Computed properties of CdSn3O4 (P4/mmm)

The starting structure is that of Mg3ZnO4 (P4/mmm), with Zn replaced by Cd and Mg replaced by Sn.

Method
The geometry is from PBE (VASP, 520 eV cutoff) under symmetry constraints. Values from the machine-learned potential MACE-MPA-0 follow a separate relaxation.

Computing times, on virtual CPUs of a shared server
Method | k-points | One run
PBE (VASP) | 11×11×4 | 3.6 min on 1 CPU
MACE-MPA-0 | n/a | under 1 s on 1 CPU
One run is the wall time to compute the 8-atom cell from scratch, at fixed geometry with those k-points, plus any analysis of its bands, orbitals and charges, which differs between methods.

A machine-learned potential finds that this structure, once disturbed, distorts and gains at least 248 meV per atom.

Structure
The crystal is tetragonal (P4/mmm). Its primitive cell in extended XYZ format, in Å:
8
Lattice="3.547 0 0 0 3.547 0 0 0 10.3697" pbc="T T T"
O 0 0 2.255
O 1.773 1.773 0
O 0 0 8.114
O 1.773 1.773 5.185
Cd 0 0 0
Sn 1.773 1.773 7.977
Sn 0 0 5.185
Sn 1.773 1.773 2.393

Cd has 6 O at 2.26 to 2.51 Å; Sn has 6 O at 2.39 to 2.93 Å.

Stability
At 0 K, MACE-MPA-0 finds it unstable, with imaginary vibration at the zone centre (down to 282i cm⁻¹).

Properties
Property | PBE | MACE-MPA-0
Formation energy (eV/atom) | −0.886 | −1.009
Volume per atom (Å³) | 16.31 | 16.70

It has no band gap in PBE.